Relaxed structures: C3Si3N8

One point defect at a time was put into C3Si3N8: N vacancy (site 4 of 8); Si-on-C antisite (site 1 of 3). The perfect cell has 42 atoms. Its lattice was held, and the atoms relaxed.

A neutral N vacancy (site 4 of 8) in C3Si3N8 (Pm), 42-atom cell, spin-polarized, relaxed in PBEsol (VASP):
41
Lattice="6.9243 0 -0.0411 -3.4271 0 -6.1786 0 8.0061 0" pbc="T T T"
N 1.419 5.353 -6.2
N 1.419 7.99 -6.2
Si 1.234 1.338 -5.238
Si 1.234 3.999 -5.238
Si 1.238 6.672 -5.186
C -1.365 1.336 -4.924
C -1.365 4.001 -4.924
C -1.365 6.672 -4.705
N -2.14 2.669 -4.623
N -2.1 5.373 -4.592
N -2.1 7.971 -4.592
N -0.115 1.345 -4.201
N -0.115 3.992 -4.201
N 2.463 1.329 -4.071
N 2.463 4.009 -4.071
N -0.081 6.672 -4.106
N 2.482 6.672 -4.048
Si 3.39 0.006 -3.662
Si 3.373 2.669 -3.663
Si 3.39 5.332 -3.662
Si 0.158 1.336 -2.457
Si 0.158 4.001 -2.457
Si 0.232 6.672 -2.358
N 5.43 1.334 -1.963
N 5.43 4.003 -1.963
N 5.429 6.672 -1.957
N 3.432 2.669 -1.921
N 3.421 5.343 -1.894
N 3.421 8 -1.894
N 1.037 2.669 -1.841
N 1.042 0.036 -1.749
N 1.042 5.302 -1.749
C 4.784 2.669 -1.436
C 4.773 5.347 -1.413
C 4.773 7.996 -1.413
C 2.298 0.254 -1.096
C 2.298 5.083 -1.096
C 2.278 2.669 -1.04
N 2.381 1.375 -0.216
N 2.381 3.963 -0.216
N 4.911 2.669 -0.043

A neutral Si-on-C antisite (site 1 of 3) in C3Si3N8 (Pm), 42-atom cell, relaxed in PBEsol (VASP):
42
Lattice="6.9243 0 -0.0411 -3.4271 0 -6.1786 0 8.0061 0" pbc="T T T"
Si 1.252 1.34 -5.251
Si 1.252 6.666 -5.251
Si 1.234 4.003 -5.226
C -1.344 1.451 -4.862
C -1.344 6.555 -4.862
C -1.389 4.003 -4.84
N -2.108 0 -4.687
N -2.125 2.707 -4.504
N -2.125 5.299 -4.504
N -0.085 1.368 -4.188
N -0.103 4.003 -4.165
N -0.085 6.638 -4.188
N 2.485 1.331 -4.101
N 2.447 4.003 -4.052
N 2.485 6.675 -4.101
Si 3.417 0 -3.748
Si 3.341 2.673 -3.61
Si 3.341 5.333 -3.61
Si 0.159 1.382 -2.469
Si 0.159 6.624 -2.469
Si 0.176 4.003 -2.43
N 3.567 0 -2.045
N 5.465 1.385 -1.961
N 5.438 4.003 -1.961
N 5.465 6.621 -1.961
N 0.888 0 -1.903
N 3.424 2.685 -1.88
N 3.424 5.321 -1.88
N 1.049 2.684 -1.806
N 1.049 5.322 -1.806
C 4.844 0 -1.493
C 4.785 2.681 -1.43
C 4.785 5.325 -1.43
Si 2.269 0 -0.957
C 2.278 2.739 -0.971
C 2.278 5.267 -0.971
N 4.83 0 -0.073
N 2.346 1.526 -0.104
N 2.34 4.003 -0.149
N 2.346 6.48 -0.104
N 4.906 2.679 -0.037
N 4.906 5.327 -0.037
